Relaxed structures: ZrS3

In ZrS3, one Zr atom in 8 was replaced by Ag, In or Bi. All runs used one cell of 32 atoms, in which the atoms and the lattice relaxed.

Ag substituting for Zr in ZrS3 (P21/m), 1 in 8, spin-polarized, relaxed in rVV10:
32
Lattice="-5.1825 7.3886 -0.5152 -5.1825 -7.3886 -0.5152 4.8783 0 9.6051" pbc="T T T"
S -7.756 0.49 0.515
S -2.574 -2.337 1.03
S -4.733 0.902 1.051
S -4.733 4.64 1.051
S -4.523 -6.361 1.156
S -4.523 -2.875 1.156
S -2.658 1.014 1.344
S -2.658 4.528 1.344
Zr -3.853 -0.897 2.775
Zr -3.981 2.771 2.791
Zr -3.853 6.438 2.775
Ag -4.261 -4.618 2.946
S -6.555 -0.948 3.415
S -1.414 -4.618 3.878
S -1.373 -0.899 3.93
S -1.591 2.771 4.027
S -4.103 -2.729 4.677
S -4.102 0.914 4.664
S -4.102 4.627 4.664
S 1.08 0.882 5.192
Zr -1.592 -6.428 5.762
Zr -1.592 -2.807 5.762
Zr -1.61 0.905 5.857
Zr -1.61 4.637 5.857
S -2.798 -4.618 7.249
S -2.851 -0.988 7.193
S -2.81 2.771 7.339
S -0.712 -4.618 7.481
S -0.78 -0.967 7.549
S -0.716 2.771 7.508
S -0.78 6.508 7.549
S 2.331 -0.859 7.708

Ag substituting for Zr in ZrS3 (P21/m), 1 in 8, spin-polarized, relaxed in HSE06+D3(BJ):
32
Lattice="-5.049 7.2046 -0.5932 -5.049 -7.2046 -0.5932 4.9138 0 9.439" pbc="T T T"
S -7.41 0.559 0.399
S -4.472 0.866 0.915
S -4.472 4.537 0.915
S -4.291 -6.2 1.026
S -4.291 -2.806 1.026
S -2.361 -2.361 0.992
S -2.447 0.962 1.254
S -2.447 4.442 1.254
Zr -3.651 -0.882 2.639
Zr -3.77 2.702 2.629
Zr -3.651 6.286 2.639
Ag -4.06 -4.503 2.773
S -6.294 -0.925 3.197
S -1.285 -4.503 3.733
S -1.245 -0.876 3.79
S -1.465 2.702 3.865
S -3.925 -2.688 4.486
S -3.924 0.891 4.479
S -3.924 4.513 4.479
S 1.124 0.887 5.079
Zr -1.49 -6.269 5.59
Zr -1.49 -2.736 5.59
Zr -1.515 0.885 5.674
Zr -1.515 4.519 5.674
S -2.7 -4.503 7.025
S -2.753 -0.962 6.965
S -2.725 2.702 7.088
S -0.66 -4.503 7.293
S -0.73 -0.942 7.348
S -0.679 2.702 7.322
S -0.73 6.346 7.348
S 2.296 -0.839 7.558

In substituting for Zr in ZrS3 (P21/m), 1 in 8, spin-polarized, relaxed in rVV10:
32
Lattice="-5.2024 7.4449 0.0089 -5.2024 -7.4449 0.0089 3.9941 0 9.0622" pbc="T T T"
S -3.365 -2.24 1.227
S -8.567 0.378 1.235
S -5.537 0.929 1.535
S -0.081 1.024 1.545
S -5.537 4.654 1.535
S -5.283 -2.885 1.554
S -3.438 1.053 1.594
S -3.438 4.531 1.594
Zr -4.472 -0.878 3.12
Zr -4.472 6.462 3.12
Zr -4.578 2.792 3.176
In -4.68 -4.653 3.496
S -1.974 -4.653 4.002
S -7.112 -0.961 4.062
S -1.91 -0.901 4.053
S -2.05 2.792 4.145
S -4.55 0.932 5.044
S -4.55 4.651 5.044
S -4.529 -2.668 5.106
S 0.673 0.807 5.097
Zr -1.934 -2.79 5.924
Zr -7.137 0.929 5.933
Zr -1.964 0.921 5.982
Zr -1.964 4.663 5.982
S -2.954 -4.653 7.53
S -0.858 -4.653 7.45
S -6.074 -0.926 7.505
S -0.872 -0.936 7.496
S 2.236 -0.891 7.543
S -0.868 2.792 7.497
S -2.967 -0.97 7.552
S -2.966 2.792 7.61

In substituting for Zr in ZrS3 (P21/m), 1 in 8, spin-polarized, relaxed in HSE06+D3(BJ):
32
Lattice="-5.0654 7.255 0.0136 -5.0654 -7.255 0.0136 3.8804 0 8.804" pbc="T T T"
S -3.282 -2.249 1.193
S -8.348 0.436 1.207
S -5.178 -2.842 1.504
S -5.404 0.895 1.469
S -3.347 1.003 1.526
S -0.112 1.029 1.49
S -3.347 4.438 1.526
S -5.404 4.546 1.469
Zr -4.364 -0.871 3.025
Zr -4.364 6.312 3.025
Zr -4.462 2.721 3.065
In -4.545 -4.534 3.406
S -1.938 -4.534 3.868
S -6.927 -0.936 3.94
S -1.862 -0.878 3.926
S -1.997 2.721 4.012
S -4.433 0.909 4.91
S -4.433 4.533 4.91
S -4.418 -2.604 4.983
S 0.647 0.79 4.969
Zr -1.884 -2.718 5.769
Zr -6.95 0.904 5.782
Zr -1.916 0.897 5.827
Zr -1.916 4.544 5.827
S -2.877 -4.534 7.348
S -0.822 -4.534 7.256
S -5.904 -0.9 7.317
S -0.838 -0.914 7.303
S -0.838 2.721 7.309
S -2.891 -0.949 7.37
S 2.174 -0.864 7.357
S -2.894 2.721 7.422

Bi substituting for Zr in ZrS3 (P21/m), 1 in 8, spin-polarized, relaxed in rVV10:
32
Lattice="-5.2179 7.4592 -0.0403 -5.2179 -7.4592 -0.0403 4.091 0 9.1263" pbc="T T T"
S -3.439 -2.424 1.297
S -8.656 0.559 1.257
S -5.514 -2.453 1.357
S -0.296 0.588 1.398
S -3.43 1.025 1.543
S -3.43 4.569 1.543
S -5.521 1.017 1.562
S -5.521 4.577 1.562
Bi -4.454 -4.662 3.111
Zr -4.466 -0.869 3.126
Zr -4.466 6.463 3.126
Zr -4.47 2.797 3.203
S -7.085 -0.93 4.029
S -1.781 -4.662 4.139
S -1.867 -0.935 4.069
S -1.944 2.797 4.117
S -4.476 -2.726 5.014
S -4.479 0.927 5.056
S 0.742 0.861 5.055
S -4.479 4.668 5.056
Zr -7.079 0.928 5.928
Zr -1.861 -2.792 5.968
Zr -1.894 0.935 5.955
Zr -1.894 4.66 5.955
S -2.934 -4.662 7.527
S -6.036 -0.959 7.464
S -2.916 -0.934 7.544
S -0.818 -0.906 7.505
S -0.822 2.797 7.506
S -0.835 -4.662 7.568
S 2.302 -0.931 7.585
S -2.92 2.797 7.566

Bi substituting for Zr in ZrS3 (P21/m), 1 in 8, spin-polarized, relaxed in HSE06+D3(BJ):
32
Lattice="-5.0784 7.2876 -0.0254 -5.0784 -7.2876 -0.0254 3.9576 0 8.8409" pbc="T T T"
S -3.373 -2.406 1.242
S -8.452 0.584 1.216
S -5.4 -2.429 1.319
S -0.321 0.607 1.345
S -5.409 0.979 1.51
S -3.356 0.985 1.473
S -5.409 4.487 1.51
S -3.356 4.481 1.473
Bi -4.343 -4.555 3.032
Zr -4.363 -0.85 3.029
Zr -4.363 6.315 3.029
Zr -4.365 2.733 3.089
S -6.909 -0.907 3.913
S -1.83 -0.915 3.939
S -1.748 -4.555 4.007
S -1.9 2.733 3.98
S -4.366 -2.671 4.887
S 0.712 0.849 4.912
S -4.37 0.908 4.923
S -4.37 4.558 4.923
Zr -1.82 -2.728 5.808
Zr -6.899 0.906 5.783
Zr -1.85 0.915 5.791
Zr -1.85 4.551 5.791
S -2.859 -4.555 7.345
S -5.863 -0.939 7.273
S -0.785 -0.883 7.298
S -0.792 2.733 7.304
S -0.802 -4.555 7.36
S -2.841 -0.911 7.358
S 2.238 -0.911 7.383
S -2.848 2.733 7.373
